Crystal record: VWIrAu (Pmmm)

VWIrAu was derived from VWIrNi (Pmmm) by replacing Ni by Au.

How was it computed?
Structure relaxed by r2SCAN in our DFT code. Relaxed separately: the hybrid HSE06 (our DFT code).

Computing times, on virtual CPUs of a shared AMD EPYC server
Method | k-points | One run
r2SCAN (our DFT code) | 11×11×10 | 50 s on 1 CPU
MS0 (VASP) | 11×11×10 | not given
r2SCAN+rVV10 (our DFT code) | 11×11×10 | 28 s on 1 CPU
HSE06 (our DFT code) | 9×9×8 | 34 s on 4 CPUs
HSE12 (our DFT code) | 9×9×8 | 39 s on 4 CPUs
One run is the wall time to compute the 4-atom cell from scratch, at fixed geometry with those k-points, plus any analysis of its bands, orbitals and charges, which differs between methods.

The plasma energy is the unscreened one, from the bands' slopes on the Fermi surface, which was sampled on a fine grid of its own, and not on the k-mesh. It is not the plasmon's energy, which is shifted by transitions between bands. Among metals that have been measured, Drude fits to optical data mostly come within 10% of such values for simple and noble metals. They are up to about 40% lower for transition metals and their compounds, and lower still for strongly correlated ones. The mean over directions is a root mean square. Spin-orbit coupling can matter with Au, Ir and W: in tests on metals with 5d elements, it lowered the plasma energy by 5% typically and 17% at most. The resistivity is only the part that phonons cause in a perfect, ordered crystal, by the Boltzmann equation with harmonic phonons and no thermal expansion. In tests, half of 74 compounds measured 1.1 to 2 times r2SCAN's value, or 1.2 to 2.1 times PBEsol's, in part from their defects. A quarter measured more, carbides often several times as much, and a few about a third less than was computed. Spin-orbit coupling is left out, and can matter with Au or Ir or W: in tests with Ta, W, Re, Ir and Pt, leaving it out put the resistivity 4 to 36% low. The mean over directions is the inverse of the mean conductivity, and is near a polycrystal's value. HSE06 tends to make a metal's bands too wide and its moments too large, so a GGA is often nearer to measurement.

Where are the atoms?
The crystal is orthorhombic (Pmmm). Its primitive cell in extended XYZ format, in Å:
4
Lattice="3.8788 0 0 0 3.7782 0 0 0 4.0465" pbc="T T T"
V 0 0 0
Au 0 1.889 2.023
W 1.939 1.889 0
Ir 1.939 0 2.023

What is known of its stability?
At 0 K, r2SCAN finds no imaginary vibration in a supercell of 256 atoms.

What does the calculation predict?
Method | Formation energy (eV/atom) | Volume per atom (Å³) | Resistivity from phonons at 300 K (mean over directions), in μΩ cm | Drude plasma energy (mean over directions), in eV
r2SCAN | −0.037 | 14.82 | 21.6 | 5.20
HSE06 | −0.043 | 14.67 | n/a | n/a

It has no band gap in r2SCAN, and the states at the Fermi level are mainly V d, W d and Ir d. It has none in HSE06 or HSE12 either. MS0 in the program VASP disagrees on the formation energy, giving −0.167 eV/atom.